Relaxed structures: LaRhNiSnAs

Films of LaRhNiSnAs were cut with (100) or (101) faces. Each has the bulk's composition, and bare surfaces. Indices refer to the conventional cell of the ordered crystal (P4/nmm). The in-plane lattice was held at the bulk's, and all atoms relaxed.

The (100) surface of LaRhNiSnAs (P4/nmm), 12.8 Å film, relaxed in r2SCAN:
30
Lattice="4.3215 0 0 0 10.3523 0 0 0 23.6991" pbc="T T F"
Sn 2.161 5.047 6.059
Rh 0 3.479 6.33
As 0 1.022 6.607
La 0 8.127 6.745
Ni 2.161 0.118 7.028
Rh 2.161 6.719 8.296
Sn 0 5.127 8.385
La 2.161 2.415 8.606
Ni 0 10.306 8.724
As 2.161 9.114 8.902
Sn 2.161 5.269 10.649
Rh 0 3.747 10.713
As 0 1.276 10.774
Ni 2.161 0.013 10.932
La 0 7.913 10.852
La 2.161 2.44 12.847
Ni 0 10.339 12.767
As 2.161 9.076 12.925
Rh 2.161 6.605 12.986
Sn 0 5.084 13.05
As 0 1.238 14.797
Ni 2.161 0.047 14.976
La 0 7.937 15.094
Sn 2.161 5.226 15.314
Rh 0 3.634 15.404
Ni 0 10.234 16.671
La 2.161 2.226 16.954
As 2.161 9.331 17.092
Rh 2.161 6.873 17.369
Sn 0 5.305 17.64

The (100) surface of LaRhNiSnAs (P4/nmm), 12.8 Å film, relaxed in PBEsol:
30
Lattice="4.2797 0 0 0 10.2902 0 0 0 23.6991" pbc="T T F"
Sn 2.14 5 6.099
Rh 0 3.433 6.367
As 0 1.01 6.657
La 0 8.087 6.805
Ni 2.14 0.09 7.058
Rh 2.14 6.679 8.318
Sn 0 5.082 8.41
La 2.14 2.389 8.64
Ni 0 10.238 8.773
As 2.14 9.05 8.946
Rh 0 3.709 10.722
Sn 2.14 5.243 10.66
As 0 1.267 10.785
Ni 2.14 0.025 10.939
La 0 7.856 10.86
La 2.14 2.434 12.839
Ni 0 10.265 12.76
As 2.14 9.023 12.914
Sn 0 5.047 13.039
Rh 2.14 6.581 12.977
As 0 1.24 14.753
Ni 2.14 0.052 14.926
La 0 7.901 15.059
Sn 2.14 5.208 15.289
Rh 0 3.611 15.381
Ni 0 10.201 16.641
La 2.14 2.203 16.894
As 2.14 9.28 17.042
Rh 2.14 6.858 17.333
Sn 0 5.29 17.6

The (101) surface of LaRhNiSnAs (P4/nmm), 11.9 Å film, relaxed in r2SCAN:
30
Lattice="11.2181 0 0 0 4.3215 0 0 0 24.6302" pbc="T T F"
La 7.471 2.161 6.892
Sn 4.065 2.161 7.051
Rh 5.609 0 7.688
Ni 9.539 0 7.946
As 10.583 2.161 7.913
Rh 1.727 2.161 8.476
Sn 3.172 0 9.023
As 7.577 0 9.175
Ni 8.742 2.161 9.433
La 10.96 0 10.34
La 5.648 2.161 10.433
Sn 2.208 2.161 11.164
Ni 7.872 0 11.525
Rh 3.624 0 11.7
As 9.13 2.161 11.839
As 5.864 0 12.791
Rh 0.151 2.161 12.93
Ni 7.122 2.161 13.105
Sn 1.567 0 13.466
La 9.345 0 14.197
La 4.033 2.161 14.29
Ni 6.252 0 15.197
As 7.416 2.161 15.455
Sn 0.603 2.161 15.607
Rh 2.048 0 16.154
As 4.41 0 16.717
Ni 5.454 2.161 16.685
Rh 9.385 2.161 16.942
Sn 10.928 0 17.579
La 7.522 0 17.739

The (101) surface of LaRhNiSnAs (P4/nmm), 11.9 Å film, relaxed in PBEsol:
30
Lattice="11.1447 0 0 0 4.2797 0 0 0 24.6302" pbc="T T F"
La 7.421 2.14 6.95
Sn 4.026 2.14 7.072
Rh 5.571 0 7.709
As 10.506 2.14 7.947
Ni 9.447 0 7.967
Rh 1.705 2.14 8.504
Sn 3.151 0 9.052
As 7.509 0 9.22
Ni 8.674 2.14 9.48
La 10.883 0 10.355
La 5.6 2.14 10.435
Sn 2.183 2.14 11.173
Ni 7.834 0 11.54
Rh 3.615 0 11.709
As 9.069 2.14 11.848
As 5.826 0 12.782
Rh 0.136 2.14 12.921
Ni 7.061 2.14 13.09
Sn 1.567 0 13.457
La 9.295 0 14.195
La 4.012 2.14 14.275
Ni 6.221 0 15.15
As 7.386 2.14 15.41
Sn 0.599 2.14 15.578
Rh 2.045 0 16.127
As 4.389 0 16.683
Ni 5.449 2.14 16.664
Rh 9.324 2.14 16.921
Sn 10.869 0 17.558
La 7.474 0 17.68
